Crystal record: BaCuAsS4 (I-4)

The starting structure is a calculated one from the Alexandria database (agm005056349).

How was it computed?
Structure relaxed by r2SCAN in our DFT code. Also run on that structure: the hybrid HSE06 (our DFT code). Relaxed separately: PBEsol (VASP).

Computing times, on virtual CPUs of a shared AMD EPYC server
Method | k-points | One run
r2SCAN (our DFT code) | 8×8×8 | 2.3 min on 1 CPU
r2SCAN (VASP) | 8×8×8 | not given
PBEsol (VASP) | 8×8×8 | not given
v2-sregTM (VASP) | 8×8×8 | not given
r2SCAN+SOC (our DFT code) | 8×8×8 | 2.4 min on 2 CPUs
HSE06 (our DFT code) | 5×5×5 | 64 s on 2 CPUs
HSEsol+SOC (our DFT code) | 5×5×5 | 3.1 min on 8 CPUs
One run is the wall time to compute the 7-atom cell from scratch, at fixed geometry with those k-points, plus any analysis of its bands, orbitals and charges, which differs between methods.

The formation energy's elemental references include the S8 molecule.

Where are the atoms?
The crystal is tetragonal (I-4). Its primitive cell in JSON:
{"lattice_angstrom": [[-3.4417, 3.4417, 3.9947], [3.4417, -3.4417, 3.9947], [3.4417, 3.4417, -3.9947]], "species": ["S", "S", "S", "S", "Cu", "As", "Ba"], "fractional": [[0.8819, 0.4835, 0.1013], [0.2193, 0.1181, 0.6016], [0.3823, 0.7807, 0.8987], [0.5165, 0.6177, 0.3984], [0.5, 0.5, 0.0], [0.25, 0.75, 0.5], [0.0, 0.0, 0.0]]}

What is known of its stability?
At 0 K, PBEsol finds no imaginary vibration at the zone centre.

What does the calculation predict?
Band gap (eV): r2SCAN gives 1.33, HSE06 gives 2.14, PBEsol gives 1.00
Formation energy (eV/atom): r2SCAN gives −0.861, PBEsol gives −0.720
Volume per atom (Å³): r2SCAN gives 27.04, PBEsol gives 25.89
Harmonic-mean electron mass (m_e): r2SCAN gives 0.646, PBEsol gives 0.539
Harmonic-mean hole mass (m_e): r2SCAN gives 1.16, PBEsol gives 1.00
Highest TO phonon at Γ (cm⁻¹): PBEsol gives 378

In r2SCAN the gap is direct; the valence edge is mainly S p and Cu d.